Relaxed structures: HfSn4S7Se3

In HfSn4S7Se3, one Se atom in 6 (site 1 of 3) was replaced by P, As or Te. All runs used one cell of 30 atoms, in which the atoms and the lattice relaxed.

HfSn4S7Se3 (P1), relaxed in PBE+D3(BJ) (VASP):
30
Lattice="0.0003 7.4067 0.0004 2.1517 -0.0003 -8.384 -11.3772 -1.8521 0.2983" pbc="T T T"
Se -6.591 1.851 -7.871
Se -6.591 5.555 -7.871
S -3.172 1.851 -6.664
S -3.172 5.555 -6.664
Sn -0.579 1.852 -6.647
Sn -0.579 5.555 -6.647
S -9.382 0 -6.285
S -9.381 3.703 -6.285
S -5.787 -0.001 -5.017
S -5.787 3.702 -5.017
Hf -3.215 -0.001 -4.876
Hf -3.215 3.703 -4.876
S -0.658 -0.001 -4.846
S -0.658 3.703 -4.845
Se -8.658 1.852 -3.402
Se -8.657 5.555 -3.402
Sn -5.931 1.85 -3.219
Sn -5.931 5.554 -3.219
S -3.28 1.851 -3.14
S -3.28 5.554 -3.14
S 0.053 1.852 -1.821
S 0.054 5.555 -1.821
Sn -8.707 0 -1.448
Sn -8.707 3.703 -1.448
Se -5.959 -0.001 -1.275
Se -5.959 3.702 -1.275
S -2.65 0 -0.072
S -2.65 3.704 -0.072
Sn -0.063 0.001 -0.014
Sn -0.063 3.704 -0.013

P substituting for Se (site 1 of 3) in HfSn4S7Se3 (P1), 1 in 6, spin-polarized, relaxed in PBE+D3(BJ) (VASP):
30
Lattice="-0.0003 7.3765 0.0005 2.2477 -0.0006 -8.36 -11.312 -1.8435 0.4438" pbc="T T T"
Se -6.437 1.879 -7.663
Se -6.445 5.499 -7.662
S -3.102 1.843 -6.623
Sn -0.513 1.841 -6.635
S -3.102 5.532 -6.625
Sn -0.515 5.536 -6.639
S -9.25 -0.007 -6.122
S -9.256 3.697 -6.119
S -5.699 0 -4.966
Hf -3.167 0 -4.82
S -0.588 -0.001 -4.846
S -5.714 3.686 -4.841
Hf -3.123 3.687 -4.811
S -0.576 3.689 -4.83
Se -8.584 1.839 -3.253
Se -8.587 5.539 -3.251
Sn -5.843 1.811 -3.081
S -3.152 1.839 -3.093
S -3.159 5.535 -3.095
Sn -5.846 5.563 -3.083
S 0.128 1.849 -1.82
S 0.061 5.529 -1.828
Sn -8.628 3.69 -1.304
Sn -8.537 -0.001 -1.232
P -5.894 -0.002 -1.225
Se -5.894 3.688 -1.114
S -2.688 0.004 -0.104
S -2.657 3.686 -0.087
Sn -0.073 0.003 -0.034
Sn -0.062 3.687 -0.015

As substituting for Se (site 1 of 3) in HfSn4S7Se3 (P1), 1 in 6, spin-polarized, relaxed in PBE+D3(BJ) (VASP):
30
Lattice="-0.0002 7.3268 0.0004 2.2045 -0.0005 -8.4444 -11.3771 -1.8313 0.3721" pbc="T T T"
Se -6.549 1.869 -7.82
Se -6.552 5.458 -7.821
S -3.142 1.838 -6.692
Sn -0.546 1.83 -6.703
S -3.141 5.488 -6.694
Sn -0.55 5.496 -6.707
S -9.343 -0.003 -6.268
S -9.359 3.666 -6.266
S -5.753 0 -5.086
S -5.766 3.663 -4.958
Hf -3.196 0 -4.894
S -0.624 0.001 -4.907
Hf -3.157 3.662 -4.862
S -0.612 3.662 -4.891
Se -8.674 1.834 -3.367
Se -8.678 5.492 -3.366
Sn -5.939 1.794 -3.221
S -3.223 1.822 -3.152
Sn -5.944 5.533 -3.223
S -3.228 5.504 -3.155
S 0.123 1.834 -1.825
S 0.054 5.492 -1.836
Sn -8.698 3.664 -1.391
Sn -8.613 0 -1.335
As -5.894 0 -1.156
Se -5.953 3.665 -1.205
S -2.671 0.005 -0.092
S -2.663 3.659 -0.079
Sn -0.066 -0.001 -0.023
Sn -0.064 3.665 -0.014

Te substituting for Se (site 1 of 3) in HfSn4S7Se3 (P1), 1 in 6, relaxed in PBE+D3(BJ) (VASP):
30
Lattice="0.0003 7.4293 0.0001 2.1507 0 -8.4183 -11.4462 -1.8578 0.2806" pbc="T T T"
Se -6.685 1.866 -7.927
Se -6.674 5.563 -7.926
S -3.177 1.863 -6.677
Sn -0.584 1.858 -6.673
S -3.179 5.565 -6.678
Sn -0.589 5.571 -6.672
S -9.455 0.005 -6.34
S -9.466 3.708 -6.33
S -5.798 0 -5.082
S -5.813 3.715 -5.069
Hf -3.232 0 -4.891
S -0.67 0.001 -4.882
Hf -3.211 3.714 -4.867
S -0.665 3.713 -4.873
Se -8.736 1.856 -3.441
Se -8.736 5.574 -3.439
Sn -6.005 1.872 -3.293
Sn -6.005 5.556 -3.292
S -3.3 1.86 -3.171
S -3.297 5.569 -3.172
S 0.042 1.854 -1.822
S 0.048 5.575 -1.825
Sn -8.805 0.002 -1.474
Sn -8.775 3.713 -1.482
Se -6.038 3.714 -1.325
Te -5.886 0 -1.144
S -2.64 0 -0.071
S -2.667 3.715 -0.066
Sn -0.059 -0.006 -0.005
Sn -0.078 3.721 -0.018
